Relaxed structures: Ta3Nb3CN5

The amount of Se in Ta3Nb3CN5 was varied, by putting it in place of one N atom (site 4 of 5) in cells of 48, 24 and 12 atoms. In each cell the atoms and the lattice relaxed.

Ta3Nb3CN5 (P4mm), relaxed in r2SCAN (VASP):
{"group": "P4mm", "cell": {"a": 3.086, "c": 13.62}, "sites": [["C", "1a", 0, 0, 0.6727], ["N", "1a", 0, 0, 0.0134], ["N", "1a", 0, 0, 0.3432], ["N", "1b", 0.5, 0.5, 0.1539], ["N", "1b", 0.5, 0.5, 0.4947], ["N", "1b", 0.5, 0.5, 0.8243], ["Nb", "1a", 0, 0, 0.509], ["Nb", "1a", 0, 0, 0.8388], ["Nb", "1b", 0.5, 0.5, 0.3234], ["Ta", "1a", 0, 0, 0.1794], ["Ta", "1b", 0.5, 0.5, 0.6609], ["Ta", "1b", 0.5, 0.5, 0.9861]]}

Se substituting for N (site 4 of 5) in Ta3Nb3CN5 (P4mm), 5% Se, relaxed in PBEsol (VASP):
48
Lattice="0 6.1958 0 -6.2081 0 0 3.104 3.0979 13.6873" pbc="T T T"
N 0.006 0.059 0.088
N 0.006 3.035 0.088
N -3.093 3.161 0.1
N -3.093 6.129 0.1
N -4.661 1.547 2.02
N -1.553 4.645 2.008
N -1.55 1.547 2.114
N -4.655 4.645 2.113
Ta -3.096 3.103 2.331
Ta -0.015 3.112 2.33
Ta -3.096 6.186 2.331
Ta -0.015 6.178 2.33
Nb -4.64 1.547 4.191
Nb -1.539 4.645 4.259
Nb -1.554 1.547 4.384
Nb -4.655 4.645 4.388
N -3.11 3.089 4.575
N 0.018 3.079 4.567
N -3.11 6.2 4.575
N 0.018 6.211 4.567
N -1.541 4.645 6.297
Se -4.65 1.547 6.725
N -4.649 4.645 6.87
N -1.542 7.743 6.874
Nb -2.906 3.281 7.058
Nb -0.179 3.285 7.063
Nb -2.906 6.009 7.058
Nb -0.179 6.005 7.063
Ta 1.557 4.645 9.145
Ta -1.545 7.743 9.141
C -3.113 3.08 9.23
C 0.008 3.093 9.238
C -3.113 6.21 9.23
C 0.008 6.197 9.238
Ta -1.562 4.645 9.26
Ta 1.551 7.743 9.431
N -1.687 4.645 11.39
N 1.662 4.645 11.364
N -1.431 7.743 11.353
Nb -3.087 2.986 11.479
Nb -0.022 3.234 11.498
Nb -0.022 6.056 11.498
Nb -3.087 6.304 11.479
N 1.415 7.743 11.451
Ta -1.464 4.645 13.539
Ta 1.483 4.645 13.523
Ta -1.614 7.743 13.518
Ta 1.642 7.743 13.526

Se substituting for N (site 4 of 5) in Ta3Nb3CN5 (P4mm), 10% Se, relaxed in PBEsol (VASP):
24
Lattice="-3.057 3.057 0 -3.057 -3.057 0 3.057 0 15.4514" pbc="T T T"
N -3.057 0 0.035
N 0 0 0.035
N -1.528 -1.528 2.021
N -1.528 1.528 2.052
Ta -3.057 0 2.275
Ta 0 0 2.275
Nb -1.528 1.528 4.232
Nb -1.529 -1.528 4.336
N -3.057 0 4.491
N 0 0 4.491
Se -1.528 -1.528 7.036
N -1.528 1.528 8.582
Nb -3.057 0 8.73
Nb 0 0 8.73
Ta -1.528 -1.528 10.842
Ta -1.528 1.528 10.76
C -3.057 0 10.898
C 0 0 10.898
N -1.528 -1.528 13.016
N -1.528 1.528 13.01
Nb -3.057 0 13.155
Nb 0 0 13.155
Ta -1.528 -1.528 15.174
Ta -1.529 1.528 15.19

Se substituting for N (site 4 of 5) in Ta3Nb3CN5 (P4mm), 20% Se, relaxed in PBEsol (VASP):
12
Lattice="3.0756 0 0 0 3.0756 0 0 0 15.2352" pbc="T T T"
N 0 0 0.103
N 1.538 1.538 2.084
Ta 0 0 2.366
Nb 1.538 1.538 4.375
N 0 0 4.545
Se 1.538 1.538 7.089
Nb 0 0 8.533
Ta 1.538 1.538 10.678
C 0 0 10.755
N 1.538 1.538 12.845
Nb 0 0 13.004
Ta 1.538 1.538 15.037

Se substituting for N (site 4 of 5) in Ta3Nb3CN5 (P4mm), 20% Se, relaxed in r2SCAN (VASP):
12
Lattice="3.0884 0 0 0 3.0884 0 0 0 15.4379" pbc="T T T"
N 0 0 0.134
N 1.544 1.544 2.101
Ta 0 0 2.412
Nb 1.544 1.544 4.42
N 0 0 4.597
Se 1.544 1.544 7.182
Nb 0 0 8.644
Ta 1.544 1.544 10.808
C 0 0 10.912
N 1.544 1.544 12.997
Nb 0 0 13.211
Ta 1.544 1.544 15.211
